Relaxed structures from a DFT study of Fe on C's site in C (Fd-3m)

They can include metastable forms and reference structures, such as a clean host or a free molecule. Learned potentials proposed many of the starting structures, and made any amorphous part.

A periodic cell (C279Fe), relaxed in r2SCAN:
280
Lattice="0 -7.1195 10.6792 -7.1195 -10.6792 0 10.6792 0 -7.1195" pbc="T T T"
Fe 4.002 -10.235 -6.674
C 9.317 -1.362 -6.683
C 4.893 -7.557 -5.785
C 6.675 -5.781 -5.784
C 8.453 -4.007 -5.784
C 8.447 -0.445 -5.785
C 3.003 -9.233 -5.674
C 2.198 -10.225 -4.868
C 3.995 -8.427 -4.868
C 5.783 -6.672 -4.895
C 7.564 -4.894 -4.893
C 5.782 -3.115 -4.894
C 9.345 -3.117 -4.894
C 7.562 -1.335 -4.895
C 3.115 -11.124 -3.998
C 1.312 -9.343 -3.982
C 4.893 -9.344 -3.998
C 6.673 -7.565 -4.006
C 3.112 -7.542 -3.983
C 4.894 -5.78 -4.003
C 6.674 -4.003 -4.004
C 4.893 -2.225 -4.004
C 8.455 -2.223 -4.006
C 6.672 -0.446 -4.003
C 2.225 -12.014 -3.112
C 0.434 -10.234 -3.103
C 4.004 -10.234 -3.113
C 2.22 -8.45 -3.105
C 5.784 -8.454 -3.114
C 0.444 -6.673 -3.113
C 4.003 -6.663 -3.104
C 7.563 -6.675 -3.116
C 2.225 -4.892 -3.114
C 5.784 -4.892 -3.114
C 4.004 -3.113 -3.113
C 7.565 -3.114 -3.116
C 5.785 -1.336 -3.114
C 3.114 -12.906 -2.222
C -2.222 -11.125 -2.226
C 1.332 -11.125 -2.221
C 4.894 -11.123 -2.223
C -0.45 -9.343 -2.219
C 3.113 -9.343 -2.221
C 1.333 -7.561 -2.22
C 4.893 -7.562 -2.222
C -0.445 -5.784 -2.224
C 3.114 -5.779 -2.219
C 6.673 -5.784 -2.227
C 1.336 -4.006 -2.226
C 4.895 -4.002 -2.224
C 8.454 -4.005 -2.227
C 3.114 -2.223 -2.223
C 6.676 -2.225 -2.225
C 2.223 -13.794 -1.335
C 0.444 -12.015 -1.333
C 4.004 -12.012 -1.336
C -1.336 -10.234 -1.332
C 2.223 -10.234 -1.333
C 5.784 -10.233 -1.335
C -3.106 -8.45 -1.338
C 0.443 -8.453 -1.331
C 4.003 -8.453 -1.334
C 7.563 -8.454 -1.337
C -1.333 -6.673 -1.335
C 2.224 -6.672 -1.331
C 5.782 -6.674 -1.337
C 0.446 -4.895 -1.335
C 4.005 -4.893 -1.333
C 7.564 -4.895 -1.338
C 2.225 -3.116 -1.334
C 5.787 -3.115 -1.335
C 4.007 -1.335 -1.334
C 4.894 -12.899 -0.45
C 6.668 -7.565 -0.451
C 3.114 -14.683 -0.448
C 1.334 -12.904 -0.444
C -3.998 -11.123 -0.444
C -0.445 -11.124 -0.443
C 3.114 -11.122 -0.445
C -2.222 -9.343 -0.444
C 1.334 -9.343 -0.443
C 4.892 -9.344 -0.446
C -0.445 -7.563 -0.443
C 3.113 -7.564 -0.443
C -3.983 -7.542 -0.446
C -2.22 -5.78 -0.445
C 1.335 -5.784 -0.442
C 4.894 -5.785 -0.444
C 8.452 -5.785 -0.45
C -0.444 -4.007 -0.445
C 3.117 -4.007 -0.444
C 6.676 -4.005 -0.446
C 1.335 -2.232 -0.443
C 4.899 -2.227 -0.445
C 0.446 -13.796 0.446
C 4.005 -13.783 0.434
C -1.333 -12.015 0.446
C 2.224 -12.012 0.444
C 5.784 -12.012 0.443
C -3.112 -10.234 0.446
C 0.445 -10.234 0.446
C 4.003 -10.234 0.445
C -1.334 -8.453 0.447
C 2.224 -8.454 0.446
C 5.78 -8.456 0.443
C -4.869 -8.428 0.436
C -3.104 -6.664 0.444
C 0.446 -6.675 0.446
C 4.004 -6.675 0.445
C 7.553 -6.676 0.433
C -1.333 -4.894 0.445
C 2.226 -4.896 0.447
C 5.786 -4.897 0.444
C 9.344 -4.896 0.442
C 0.445 -3.117 0.446
C 4.016 -3.125 0.447
C 2.252 -1.361 0.455
C 1.336 -14.685 1.335
C -3.982 -12.926 1.338
C -0.443 -12.904 1.335
C 3.113 -12.9 1.332
C -2.221 -11.124 1.336
C 1.334 -11.123 1.335
C 4.892 -11.124 1.334
C -3.997 -9.344 1.335
C -0.445 -9.344 1.336
C 3.113 -9.344 1.335
C 6.669 -9.346 1.332
C -2.221 -7.562 1.336
C 1.335 -7.564 1.336
C 4.893 -7.565 1.334
C 8.432 -7.566 1.312
C -0.443 -5.784 1.336
C 3.115 -5.786 1.336
C 6.672 -5.785 1.332
C 10.234 -5.785 1.327
C 1.336 -4.008 1.336
C 4.9 -4.01 1.335
C -0.445 -2.232 1.335
C -5.673 -11.235 1.446
C 4.013 -15.547 2.198
C -1.333 -13.795 2.224
C 2.225 -13.792 2.224
C -3.105 -12.017 2.229
C 0.445 -12.013 2.224
C 4.003 -12.013 2.223
C -1.334 -10.234 2.226
C 2.224 -10.234 2.225
C 5.781 -10.236 2.223
C -3.113 -8.454 2.225
C 0.445 -8.454 2.225
C 4.004 -8.455 2.224
C 7.554 -8.459 2.22
C -1.333 -6.673 2.226
C 2.225 -6.676 2.226
C 5.783 -6.677 2.223
C 9.317 -6.684 2.197
C 0.446 -4.896 2.227
C 4.007 -4.899 2.226
C 7.563 -4.896 2.224
C 2.229 -3.125 2.23
C -6.665 -12.041 2.252
C -4.868 -10.243 2.251
C 1.327 -16.465 3.114
C -0.447 -14.683 3.114
C 3.115 -14.676 3.115
C -5.783 -12.927 3.137
C -2.222 -12.906 3.117
C 1.332 -12.9 3.113
C 4.893 -12.901 3.114
C -3.983 -11.125 3.137
C -0.444 -11.122 3.115
C 3.114 -11.124 3.114
C 6.668 -11.129 3.114
C 8.431 -9.367 3.113
C -2.222 -9.343 3.117
C 1.335 -9.343 3.114
C 4.893 -9.345 3.114
C -0.444 -7.564 3.115
C 3.115 -7.566 3.115
C 6.671 -7.566 3.114
C -2.226 -5.785 3.115
C 1.335 -5.786 3.116
C 4.895 -5.787 3.115
C -0.446 -4.009 3.118
C 3.117 -4.01 3.117
C -1.335 -15.574 4.003
C 2.198 -15.547 4.012
C -3.113 -13.796 4.006
C 0.434 -13.783 4.005
C 4.004 -13.791 4.004
C -4.891 -12.018 4.014
C -1.334 -12.012 4.005
C 2.223 -12.013 4.004
C 5.782 -12.015 4.004
C -3.104 -10.235 4.015
C 0.446 -10.233 4.004
C 4.004 -10.234 4.004
C 7.553 -10.245 4.004
C -1.334 -8.454 4.005
C 2.225 -8.455 4.005
C 5.783 -8.456 4.004
C 0.445 -6.675 4.005
C 4.005 -6.676 4.004
C 7.562 -6.675 4.004
C -1.336 -4.897 4.005
C 2.226 -4.898 4.006
C 0.446 -3.126 4.016
C -0.448 -16.464 4.894
C -2.224 -14.685 4.894
C 1.313 -14.662 4.895
C -4.003 -12.906 4.898
C -0.45 -12.899 4.894
C 3.113 -12.9 4.894
C -2.22 -11.124 4.9
C 1.335 -11.123 4.893
C 4.892 -11.124 4.895
C -4.004 -9.343 4.896
C -0.444 -9.344 4.894
C 3.115 -9.344 4.894
C 6.67 -9.347 4.895
C -2.226 -7.564 4.893
C 1.335 -7.565 4.894
C 4.895 -7.565 4.893
C -0.445 -5.786 4.895
C 3.116 -5.786 4.894
C 1.335 -4.011 4.899
C -3.113 -15.574 5.782
C 0.436 -15.57 5.788
C -4.893 -13.794 5.785
C -1.337 -13.794 5.785
C 2.221 -13.784 5.788
C -3.114 -12.014 5.787
C 0.444 -12.013 5.783
C 4.003 -12.012 5.786
C -1.333 -10.235 5.784
C 2.225 -10.234 5.783
C 0.445 -8.456 5.783
C 4.006 -8.455 5.783
C -1.336 -6.676 5.782
C 2.226 -6.676 5.783
C 5.786 -6.675 5.783
C 0.445 -4.897 5.785
C -2.22 -16.464 6.669
C -4.002 -14.683 6.671
C -0.448 -14.682 6.676
C -2.224 -12.903 6.674
C 1.333 -12.901 6.677
C -4.006 -11.123 6.674
C -0.445 -11.129 6.669
C 3.114 -11.122 6.675
C -2.227 -9.346 6.671
C 1.336 -9.346 6.671
C -0.445 -7.565 6.671
C 3.117 -7.566 6.671
C 1.335 -5.786 6.672
C -3.104 -17.354 7.554
C -4.891 -15.571 7.555
C -1.335 -15.573 7.565
C -3.113 -13.793 7.563
C -1.335 -12.016 7.564
C -3.117 -10.235 7.563
C 0.444 -10.245 7.554
C -1.338 -8.458 7.554
C 2.225 -8.454 7.562
C 0.445 -6.675 7.562
C -3.983 -16.463 8.432
C -5.784 -14.662 8.432
C -0.446 -9.367 8.432
C 1.335 -7.564 8.447
C -2.222 -14.681 8.453
C -4.004 -12.901 8.452
C -2.227 -11.127 8.452
C -4.868 -17.345 9.318
C -4.892 -13.785 9.34
C -3.115 -12.014 9.343
C -1.338 -10.244 9.34
C 0.437 -8.481 9.318
C -5.674 -16.353 10.124
C -0.557 -7.676 10.122

A periodic cell (C279Fe, charge -1, atomic moments summing to 0.8 μB), relaxed in r2SCAN:
280
Lattice="0 -7.1195 10.6792 -7.1195 -10.6792 0 10.6792 0 -7.1195" pbc="T T T"
C 9.327 -1.357 -6.684
C 4.892 -7.557 -5.79
C 6.675 -5.781 -5.786
C 8.453 -4.007 -5.783
C 8.455 -0.445 -5.785
C 3.023 -9.258 -5.697
C 2.207 -10.224 -4.873
C 3.991 -8.432 -4.875
C 5.781 -6.672 -4.898
C 7.563 -4.895 -4.894
C 5.783 -3.114 -4.894
C 9.345 -3.119 -4.893
C 7.565 -1.334 -4.896
C 3.115 -11.129 -3.996
C 1.316 -9.347 -3.985
C 4.892 -9.347 -4
C 6.669 -7.566 -4.007
C 3.115 -7.545 -3.986
C 4.893 -5.78 -4.004
C 6.674 -4.003 -4.005
C 4.894 -2.225 -4.003
C 8.455 -2.225 -4.005
C 6.674 -0.446 -4.003
C 2.224 -12.014 -3.111
C 0.434 -10.233 -3.103
C 4.003 -10.234 -3.114
C 2.22 -8.45 -3.108
C 5.781 -8.456 -3.114
C 0.446 -6.673 -3.114
C 4.001 -6.663 -3.105
C 7.561 -6.677 -3.117
C 2.225 -4.892 -3.112
C 5.783 -4.893 -3.115
C 4.003 -3.113 -3.112
C 7.564 -3.114 -3.116
C 5.784 -1.335 -3.114
C 3.113 -12.908 -2.221
C -2.225 -11.123 -2.225
C 1.331 -11.125 -2.22
C 4.895 -11.122 -2.225
C -0.451 -9.344 -2.218
C 3.112 -9.343 -2.223
C 1.333 -7.562 -2.22
C 4.891 -7.562 -2.224
C -0.442 -5.783 -2.224
C 3.115 -5.778 -2.218
C 6.672 -5.784 -2.227
C 1.337 -4.006 -2.224
C 4.894 -4.003 -2.223
C 8.453 -4.005 -2.227
C 3.112 -2.223 -2.221
C 6.674 -2.225 -2.225
C 2.223 -13.794 -1.335
C 0.443 -12.014 -1.333
C 4.005 -12.008 -1.34
C -1.339 -10.233 -1.33
C 2.222 -10.232 -1.334
C 5.784 -10.233 -1.335
C 0.442 -8.453 -1.331
C 4.002 -8.454 -1.335
C 7.563 -8.455 -1.337
C -3.106 -8.447 -1.34
C -1.331 -6.671 -1.335
C 2.224 -6.673 -1.331
C 5.78 -6.675 -1.338
C 0.447 -4.895 -1.333
C 4.005 -4.892 -1.33
C 7.564 -4.895 -1.338
C 2.224 -3.116 -1.33
C 5.785 -3.114 -1.334
C 4.001 -1.332 -1.331
C 4.894 -12.891 -0.458
C 6.668 -7.564 -0.452
C 8.452 -5.784 -0.45
C 3.114 -14.681 -0.45
C 1.333 -12.904 -0.444
C -4.01 -11.119 -0.439
C -0.447 -11.124 -0.443
C 3.112 -11.122 -0.446
C -2.227 -9.342 -0.444
C 1.333 -9.343 -0.443
C 4.893 -9.343 -0.446
C -0.445 -7.563 -0.443
C 3.114 -7.564 -0.444
C -3.981 -7.535 -0.447
C -2.217 -5.775 -0.445
C 1.336 -5.785 -0.442
C 4.895 -5.785 -0.444
C -0.442 -4.004 -0.443
C 3.118 -4.007 -0.441
C 6.675 -4.006 -0.445
C 1.335 -2.23 -0.439
C 4.896 -2.226 -0.443
C 0.446 -13.795 0.446
C 4.007 -13.77 0.421
C -1.335 -12.014 0.447
C 2.222 -12.011 0.444
C 5.786 -12.008 0.44
Fe -6.576 -10.234 0.444
C -3.12 -10.234 0.447
C 0.443 -10.232 0.446
C 4.003 -10.233 0.443
C -1.336 -8.453 0.446
C 2.224 -8.454 0.446
C 5.782 -8.455 0.443
C -4.875 -8.418 0.421
C -3.102 -6.659 0.441
C 0.445 -6.674 0.447
C 4.005 -6.676 0.446
C 7.555 -6.678 0.433
C -1.331 -4.891 0.446
C 2.226 -4.897 0.449
C 5.789 -4.9 0.446
C 9.345 -4.895 0.44
C 0.447 -3.117 0.45
C 4.019 -3.129 0.451
C 2.246 -1.369 0.471
C 1.336 -14.685 1.334
C -3.979 -12.932 1.339
C -0.445 -12.905 1.335
C 3.113 -12.897 1.329
C -2.225 -11.125 1.337
C 1.333 -11.121 1.334
C 4.893 -11.122 1.332
C -4.012 -9.348 1.33
C -0.446 -9.342 1.336
C 3.114 -9.343 1.334
C 6.672 -9.345 1.333
C -2.225 -7.562 1.335
C 1.335 -7.564 1.336
C 4.895 -7.565 1.335
C 8.437 -7.562 1.315
C -0.445 -5.785 1.337
C 3.116 -5.787 1.337
C 6.676 -5.788 1.332
C 10.236 -5.78 1.326
C 1.337 -4.01 1.34
C 4.904 -4.014 1.336
C -0.442 -2.234 1.342
C -5.679 -11.287 1.5
C 4.02 -15.525 2.175
C -1.331 -13.798 2.226
C 2.225 -13.789 2.223
C -3.106 -12.02 2.232
C 0.444 -12.012 2.224
C 4.003 -12.011 2.221
C -1.336 -10.233 2.225
C 2.224 -10.233 2.224
C 5.782 -10.236 2.223
C -3.12 -8.456 2.222
C 0.445 -8.454 2.225
C 4.005 -8.455 2.224
C 7.56 -8.459 2.221
C -1.335 -6.676 2.226
C 2.226 -6.677 2.226
C 5.787 -6.677 2.224
C 9.328 -6.686 2.203
C 0.446 -4.899 2.228
C 4.009 -4.901 2.227
C 7.567 -4.898 2.225
C 2.23 -3.13 2.237
C -6.659 -12.063 2.275
C -4.874 -10.257 2.26
C 1.337 -16.466 3.114
C -0.443 -14.684 3.114
C 3.116 -14.675 3.108
C -2.219 -12.907 3.117
C 1.332 -12.9 3.112
C 4.893 -12.9 3.111
C -3.98 -11.125 3.143
C -0.446 -11.123 3.114
C 3.113 -11.122 3.112
C 6.668 -11.129 3.114
C 8.437 -9.364 3.118
C -2.225 -9.344 3.116
C 1.335 -9.344 3.114
C 4.894 -9.345 3.114
C -0.445 -7.564 3.116
C 3.116 -7.566 3.115
C 6.676 -7.567 3.113
C -2.227 -5.787 3.115
C 1.336 -5.788 3.117
C 4.898 -5.788 3.115
C -0.445 -4.012 3.12
C 3.119 -4.014 3.119
C -5.788 -12.946 3.156
C -1.331 -15.576 4.003
C 2.208 -15.553 4.014
C -3.111 -13.797 4.006
C 0.436 -13.784 4.004
C 4.002 -13.79 4
C -4.89 -12.023 4.018
C -1.334 -12.012 4.007
C 2.224 -12.012 4.003
C 5.781 -12.015 4.003
C -3.102 -10.236 4.019
C 0.445 -10.234 4.004
C 4.004 -10.234 4.003
C 7.554 -10.246 4.003
C -1.335 -8.454 4.004
C 2.226 -8.455 4.004
C 5.785 -8.456 4.003
C 0.446 -6.677 4.006
C 4.008 -6.678 4.005
C 7.568 -6.676 4.003
C -1.337 -4.899 4.005
C 2.228 -4.902 4.009
C 0.447 -3.139 4.028
C -0.441 -16.465 4.892
C -2.221 -14.685 4.893
C 1.318 -14.665 4.89
C -4 -12.906 4.9
C -0.448 -12.9 4.892
C 3.113 -12.9 4.893
C -2.218 -11.122 4.902
C 1.335 -11.123 4.893
C 4.893 -11.123 4.894
C -4.004 -9.343 4.896
C -0.444 -9.344 4.894
C 3.116 -9.345 4.893
C 6.673 -9.346 4.895
C -2.227 -7.565 4.893
C 1.337 -7.566 4.894
C 4.897 -7.567 4.894
C -0.446 -5.788 4.895
C 3.118 -5.789 4.895
C 1.335 -4.019 4.907
C -3.109 -15.574 5.78
C 0.441 -15.571 5.787
C -4.891 -13.794 5.784
C -1.335 -13.793 5.784
C 2.222 -13.787 5.786
C -3.111 -12.014 5.788
C 0.444 -12.014 5.782
C 4.003 -12.012 5.784
C -1.331 -10.236 5.786
C 2.225 -10.234 5.783
C 0.446 -8.455 5.783
C 4.006 -8.456 5.783
C -1.336 -6.676 5.782
C 2.227 -6.677 5.784
C 5.79 -6.675 5.78
C 0.446 -4.902 5.789
C -2.215 -16.464 6.666
C -4 -14.683 6.669
C -0.445 -14.682 6.675
C -2.223 -12.904 6.676
C 1.335 -12.9 6.675
C -4.003 -11.121 6.673
C -0.441 -11.128 6.671
C 3.114 -11.122 6.675
C -2.225 -9.345 6.671
C 1.336 -9.346 6.672
C -0.446 -7.565 6.672
C 3.119 -7.565 6.671
C 1.337 -5.787 6.674
C -3.1 -17.35 7.55
C -4.889 -15.566 7.551
C -1.333 -15.572 7.564
C -3.113 -13.792 7.563
C -1.333 -12.016 7.563
C -3.114 -10.233 7.563
C 0.446 -10.244 7.556
C -1.337 -8.458 7.558
C 2.224 -8.453 7.563
C 0.445 -6.675 7.563
C -3.979 -16.462 8.427
C -5.789 -14.643 8.412
C -0.442 -9.363 8.436
C 1.335 -7.562 8.449
C -2.22 -14.68 8.453
C -4.003 -12.896 8.45
C -2.224 -11.125 8.453
C -4.873 -17.331 9.309
C -4.891 -13.779 9.333
C -3.113 -12.011 9.342
C -1.336 -10.24 9.342
C 0.434 -8.476 9.324
C -5.677 -16.3 10.069
C -0.535 -7.652 10.147

A periodic cell (C279Fe, charge +1, atomic moments summing to 1 μB), relaxed in r2SCAN:
280
Lattice="0 -7.1195 10.6792 -7.1195 -10.6792 0 10.6792 0 -7.1195" pbc="T T T"
Fe 4.006 -10.236 -6.675
C 9.316 -1.367 -6.679
C 4.894 -7.548 -5.784
C 6.676 -5.78 -5.784
C 8.452 -4.008 -5.784
C 8.445 -0.446 -5.787
C 2.998 -9.217 -5.669
C 2.204 -10.232 -4.874
C 4 -8.423 -4.868
C 5.785 -6.668 -4.893
C 7.564 -4.894 -4.893
C 5.783 -3.115 -4.894
C 9.343 -3.12 -4.892
C 7.561 -1.336 -4.894
C 3.116 -11.125 -3.996
C 1.314 -9.338 -3.985
C 4.892 -9.343 -3.996
C 6.673 -7.563 -4.005
C 3.109 -7.539 -3.982
C 4.894 -5.778 -4.002
C 6.674 -4.003 -4.004
C 4.894 -2.225 -4.004
C 8.454 -2.225 -4.005
C 6.672 -0.445 -4.004
C 2.224 -12.015 -3.113
C 0.436 -10.235 -3.106
C 4.004 -10.234 -3.112
C 5.784 -8.453 -3.113
C 2.221 -8.449 -3.105
C 0.443 -6.673 -3.113
C 4.004 -6.663 -3.104
C 7.563 -6.675 -3.115
C 2.225 -4.892 -3.114
C 5.784 -4.892 -3.113
C 4.004 -3.113 -3.114
C 7.564 -3.114 -3.115
C 5.784 -1.336 -3.114
C 3.114 -12.906 -2.222
C -2.222 -11.124 -2.226
C 1.333 -11.125 -2.222
C 4.894 -11.124 -2.222
C -0.449 -9.343 -2.22
C 3.113 -9.343 -2.221
C 1.332 -7.561 -2.22
C 4.893 -7.562 -2.222
C -0.445 -5.784 -2.224
C 3.113 -5.779 -2.22
C 6.674 -5.784 -2.226
C 1.335 -4.008 -2.226
C 4.894 -4.003 -2.224
C 8.454 -4.005 -2.226
C 3.114 -2.225 -2.224
C 6.675 -2.225 -2.224
C 2.223 -13.794 -1.335
C 0.444 -12.015 -1.334
C 4.004 -12.013 -1.335
C -1.335 -10.234 -1.333
C 2.223 -10.233 -1.334
C 5.784 -10.233 -1.335
C 0.444 -8.453 -1.332
C 4.003 -8.453 -1.334
C 7.563 -8.454 -1.337
C -3.106 -8.45 -1.338
C -1.333 -6.673 -1.335
C 2.224 -6.673 -1.331
C 5.783 -6.674 -1.336
C 0.446 -4.897 -1.335
C 4.006 -4.895 -1.333
C 7.564 -4.895 -1.336
C 2.227 -3.12 -1.335
C 5.786 -3.116 -1.335
C 4.008 -1.337 -1.335
C -3.982 -7.539 -0.45
C 3.114 -14.683 -0.448
C 1.334 -12.904 -0.444
C 4.894 -12.899 -0.449
C -3.996 -11.125 -0.443
C -0.445 -11.124 -0.444
C 3.114 -11.122 -0.446
C -2.222 -9.343 -0.444
C 1.334 -9.343 -0.443
C 4.892 -9.344 -0.446
C -0.445 -7.564 -0.444
C 3.114 -7.564 -0.443
C 6.669 -7.566 -0.449
C -2.221 -5.78 -0.446
C 1.335 -5.785 -0.443
C 4.894 -5.785 -0.444
C 8.453 -5.784 -0.449
C -0.446 -4.011 -0.445
C 3.118 -4.01 -0.444
C 6.676 -4.005 -0.445
C 1.336 -2.24 -0.445
C 4.899 -2.227 -0.444
C 0.446 -13.795 0.445
C 4.003 -13.783 0.435
C -1.333 -12.015 0.445
C 2.223 -12.012 0.443
C 5.784 -12.011 0.443
C -3.111 -10.234 0.445
C 0.445 -10.234 0.445
C 4.003 -10.233 0.445
C -1.334 -8.453 0.446
C 2.224 -8.454 0.446
C 5.781 -8.455 0.443
C -4.868 -8.422 0.441
C -3.105 -6.663 0.446
C 0.446 -6.675 0.446
C 4.004 -6.676 0.445
C 7.555 -6.674 0.436
C -1.334 -4.896 0.446
C 2.227 -4.898 0.447
C 5.786 -4.897 0.444
C 9.343 -4.894 0.443
C 0.445 -3.123 0.445
C 4.016 -3.127 0.446
C 2.252 -1.367 0.45
C 1.335 -14.684 1.335
C -3.98 -12.931 1.341
C -0.443 -12.904 1.335
C 3.113 -12.898 1.332
C -2.221 -11.125 1.335
C 1.334 -11.122 1.334
C 4.892 -11.123 1.333
C -3.996 -9.343 1.333
C -0.445 -9.344 1.335
C 3.113 -9.344 1.335
C 6.668 -9.347 1.331
C -2.222 -7.562 1.336
C 1.335 -7.565 1.336
C 4.893 -7.566 1.334
C 8.433 -7.571 1.314
C -0.444 -5.786 1.335
C 3.115 -5.787 1.336
C 6.672 -5.786 1.333
C 10.236 -5.784 1.326
C 1.336 -4.012 1.337
C 4.9 -4.011 1.337
C -0.446 -2.24 1.335
C -5.666 -11.253 1.452
C 4.009 -15.543 2.199
C -1.333 -13.795 2.225
C 2.223 -13.788 2.223
C -3.105 -12.019 2.228
C 0.444 -12.012 2.224
C 4.002 -12.01 2.223
C -4.874 -10.236 2.246
C -1.334 -10.234 2.225
C 2.224 -10.233 2.225
C 5.78 -10.235 2.224
C -3.113 -8.453 2.226
C 0.445 -8.454 2.225
C 4.003 -8.455 2.225
C 7.554 -8.46 2.221
C -1.334 -6.674 2.226
C 2.225 -6.676 2.226
C 5.783 -6.677 2.224
C 9.322 -6.677 2.203
C 0.445 -4.899 2.227
C 4.007 -4.9 2.226
C 7.562 -4.895 2.224
C 2.229 -3.128 2.23
C -6.67 -12.046 2.251
C 1.326 -16.464 3.117
C -0.447 -14.683 3.114
C 3.114 -14.668 3.114
C -5.78 -12.93 3.138
C -2.221 -12.907 3.117
C 1.332 -12.898 3.113
C 4.894 -12.897 3.114
C -3.984 -11.13 3.135
C -0.445 -11.122 3.115
C 3.113 -11.122 3.115
C 6.669 -11.128 3.113
C 8.43 -9.37 3.109
C -2.222 -9.344 3.116
C 1.335 -9.343 3.114
C 4.892 -9.345 3.114
C -0.445 -7.565 3.115
C 3.114 -7.566 3.115
C 6.67 -7.566 3.114
C -2.226 -5.785 3.116
C 1.335 -5.787 3.116
C 4.895 -5.787 3.115
C -0.446 -4.011 3.118
C 3.118 -4.012 3.118
C -1.336 -15.574 4.004
C 2.197 -15.542 4.008
C -3.113 -13.797 4.006
C 0.434 -13.782 4.004
C 4.004 -13.785 4.004
C -4.892 -12.019 4.014
C -1.335 -12.013 4.005
C 2.222 -12.01 4.004
C 5.782 -12.013 4.005
C -3.107 -10.234 4.013
C 0.445 -10.233 4.004
C 4.003 -10.233 4.005
C 7.553 -10.246 4.005
C -1.335 -8.454 4.005
C 2.224 -8.455 4.005
C 5.782 -8.456 4.004
C 0.445 -6.676 4.005
C 4.004 -6.676 4.004
C 7.56 -6.675 4.004
C -1.336 -4.897 4.006
C 2.226 -4.9 4.006
C 0.444 -3.127 4.015
C -0.449 -16.463 4.894
C -2.224 -14.685 4.895
C 1.311 -14.659 4.899
C -4.002 -12.907 4.897
C -0.45 -12.899 4.895
C 3.113 -12.896 4.895
C -2.221 -11.126 4.898
C 1.334 -11.122 4.893
C 4.893 -11.123 4.895
C -4.005 -9.344 4.896
C -0.445 -9.344 4.893
C 3.114 -9.344 4.894
C 6.67 -9.346 4.895
C -2.226 -7.564 4.893
C 1.335 -7.565 4.894
C 4.894 -7.565 4.893
C -0.446 -5.787 4.895
C 3.115 -5.787 4.895
C 1.336 -4.011 4.899
C -3.114 -15.574 5.783
C 0.435 -15.569 5.788
C -4.894 -13.795 5.785
C -1.337 -13.794 5.784
C 2.22 -13.781 5.788
C -3.115 -12.015 5.786
C 0.443 -12.012 5.783
C 4.004 -12.01 5.786
C -1.335 -10.235 5.783
C 2.224 -10.234 5.784
C 0.445 -8.456 5.783
C 4.005 -8.455 5.783
C -1.337 -6.676 5.783
C 2.226 -6.676 5.784
C 5.784 -6.675 5.784
C 0.445 -4.897 5.785
C -2.222 -16.463 6.671
C -4.002 -14.682 6.671
C -0.449 -14.681 6.677
C -2.225 -12.904 6.673
C 1.332 -12.9 6.677
C -4.006 -11.124 6.673
C -0.447 -11.129 6.669
C 3.114 -11.121 6.675
C -2.228 -9.347 6.67
C 1.335 -9.346 6.671
C -0.446 -7.566 6.671
C 3.116 -7.565 6.671
C 1.335 -5.785 6.671
C -3.107 -17.355 7.556
C -4.892 -15.57 7.556
C -1.335 -15.573 7.565
C -3.113 -13.792 7.562
C -1.336 -12.017 7.563
C -3.118 -10.236 7.562
C 0.444 -10.245 7.554
C -1.339 -8.459 7.554
C 2.225 -8.456 7.562
C 0.445 -6.675 7.561
C -3.985 -16.458 8.435
C -5.781 -14.659 8.432
C -0.451 -9.37 8.431
C 1.333 -7.565 8.446
C -2.222 -14.681 8.452
C -4.004 -12.9 8.45
C -2.228 -11.128 8.451
C -4.874 -17.352 9.324
C -4.892 -13.782 9.34
C -3.116 -12.014 9.342
C -1.339 -10.247 9.339
C 0.441 -8.486 9.318
C -5.668 -16.336 10.118
C -0.563 -7.693 10.117
